Relaxed structures: SrCaN4

In SrCaN4, a fraction x of the Sr atoms was replaced by Ba. Every composition used one cell of 12 atoms with 2 of these sites, and the atoms and the lattice relaxed.

SrCaN4 (C2), relaxed in HSE06 (our DFT code):
{"group": "C2", "cell": {"a": 6.47, "b": 4.031, "c": 6.686, "beta": 103.02}, "sites": [["Ca", "2b", 0, 0.5902, 0.5], ["N", "4c", 0.1988, 0.172, 0.685], ["N", "4c", 0.199, 0.4536, 0.2106], ["Sr", "2a", 0, 0.0178, 0]]}

SrCaN4 (C2), relaxed in optB88-vdW (CP2K):
{"group": "C2", "cell": {"a": 6.458, "b": 4.059, "c": 6.708, "beta": 103.98}, "sites": [["Ca", "2b", 0, 0.6052, 0.5], ["N", "4c", 0.198, 0.1781, 0.6831], ["N", "4c", 0.2006, 0.4467, 0.2114], ["Sr", "2a", 0, 0.0042, 0]]}

BaSrCa2N8 (P2), relaxed in PBEsol (our DFT code):
{"group": "P2", "cell": {"a": 6.497, "b": 4.065, "c": 6.734, "beta": 103.82}, "sites": [["Ba", "1a", 0, 0.9986, 0], ["Ca", "1b", 0, 0.5895, 0.5], ["Ca", "1d", 0.5, 0.1043, 0.5], ["N", "2e", 0.2066, 0.1808, 0.6833], ["N", "2e", 0.2155, 0.4424, 0.227], ["N", "2e", 0.3111, 0.6715, 0.3275], ["N", "2e", 0.3113, 0.9585, 0.7852], ["Sr", "1c", 0.5, 0.5194, 0]]}

BaSrCa2N8 (P2), relaxed in HSE03 (our DFT code):
{"group": "P2", "cell": {"a": 6.595, "b": 4.106, "c": 6.812, "beta": 103.09}, "sites": [["Ba", "1a", 0, 0.0086, 0], ["Ca", "1b", 0, 0.5737, 0.5], ["Ca", "1d", 0.5, 0.093, 0.5], ["N", "2e", 0.2091, 0.1766, 0.6847], ["N", "2e", 0.2147, 0.4482, 0.2262], ["N", "2e", 0.3094, 0.6668, 0.3266], ["N", "2e", 0.3129, 0.9643, 0.7864], ["Sr", "1c", 0.5, 0.5308, 0]]}

BaSrCa2N8 (P2), relaxed in HSE06 (our DFT code):
{"group": "P2", "cell": {"a": 6.593, "b": 4.103, "c": 6.807, "beta": 102.95}, "sites": [["Ba", "1a", 0, 0.0088, 0], ["Ca", "1b", 0, 0.5733, 0.5], ["Ca", "1d", 0.5, 0.0928, 0.5], ["N", "2e", 0.2089, 0.1762, 0.6845], ["N", "2e", 0.2142, 0.4485, 0.2264], ["N", "2e", 0.3095, 0.6667, 0.3265], ["N", "2e", 0.3131, 0.9645, 0.7864], ["Sr", "1c", 0.5, 0.5313, 0]]}

BaSrCa2N8 (P2), relaxed in optB88-vdW (CP2K):
{"group": "P2", "cell": {"a": 6.598, "b": 4.135, "c": 6.835, "beta": 103.88}, "sites": [["Ba", "1a", 0, 0.9971, 0], ["Ca", "1b", 0, 0.5879, 0.5], ["Ca", "1d", 0.5, 0.1074, 0.5], ["N", "2e", 0.2073, 0.1803, 0.6826], ["N", "2e", 0.2177, 0.4433, 0.2283], ["N", "2e", 0.311, 0.6742, 0.3296], ["N", "2e", 0.3126, 0.9567, 0.7847], ["Sr", "1c", 0.5, 0.5165, 0]]}
